Relaxed structures: Li2SO

In Li2SO, every S atom was replaced by Se or Te. Each began in the structure of Li2SO, and the atoms and the lattice relaxed within its symmetry.

Li2SeO (P63mc), held on the lattice of Li2SO, relaxed in LDA (VASP):
{"group": "P6_3mc", "cell": {"a": 3.545, "c": 8.366}, "sites": [["Li", "2a", 0, 0, 0.0241], ["Li", "2b", "1/3", "2/3", 0.2111], ["O", "2b", "1/3", "2/3", 0.6425], ["Se", "2b", "1/3", "2/3", 0.8722]]}
